Hexagonal Co4InGa from first principles

This crystal was modelled from Ni4InGa (P-6m2; itself made from Ni2In by substitution) by replacing Ni by Co.

How was it computed?
We optimised the atoms and lattice with plane-wave LDA in Quantum ESPRESSO, keeping the symmetry. For comparison we relaxed it with the machine-learned potential MACE-MPA-0.

Computing times, on virtual CPUs of a shared server
Method | k-points | One run
LDA (Quantum ESPRESSO) | 10×10×7 | 95 s on 8 CPUs
MACE-MPA-0 | n/a | under 1 s on 1 CPU
One run is the wall time to compute the 6-atom cell from scratch, at fixed geometry with those k-points, plus any analysis of its bands, orbitals and charges, which differs between methods.

A machine-learned potential finds that this structure, once disturbed, distorts and gains at least 104 meV per atom. Bulk Co4InGa was computed with parallel spins. At its relaxed geometry under LDA, one antiparallel start ends about 20 meV per magnetic atom higher, and no other order was tried.

Where are the atoms?
The crystal is hexagonal (P-6m2). Its primitive cell in JSON:
{"lattice_angstrom": [[4.1161, 0.0, 0.0], [-2.0581, 3.5647, 0.0], [0.0, 0.0, 4.873]], "species": ["Co", "Co", "Co", "Co", "Ga", "In"], "fractional": [[0.0, 0.0, 0.2377], [0.0, 0.0, 0.7623], [0.6667, 0.3333, 0.5], [0.3333, 0.6667, 0.0], [0.6667, 0.3333, 0.0], [0.3333, 0.6667, 0.5]]}

What is known of its stability?
At 0 K, MACE-MPA-0 finds it unstable, with imaginary vibration at the zone centre (down to 108i cm⁻¹). In LDA it is unstable against its elements.

What does the calculation predict?
Formation energy (eV/atom): LDA gives 0.146, MACE-MPA-0 gives 0.142
Spin moment per atom (μB): LDA gives 0.63
Volume per atom (Å³): LDA gives 11.92, MACE-MPA-0 gives 13.02
Bulk modulus (GPa): MACE-MPA-0 gives 167

It has no band gap in LDA, and the states at the Fermi level are mainly Co d. In VASP, LDA gives a spin moment per atom of 0.54 μB.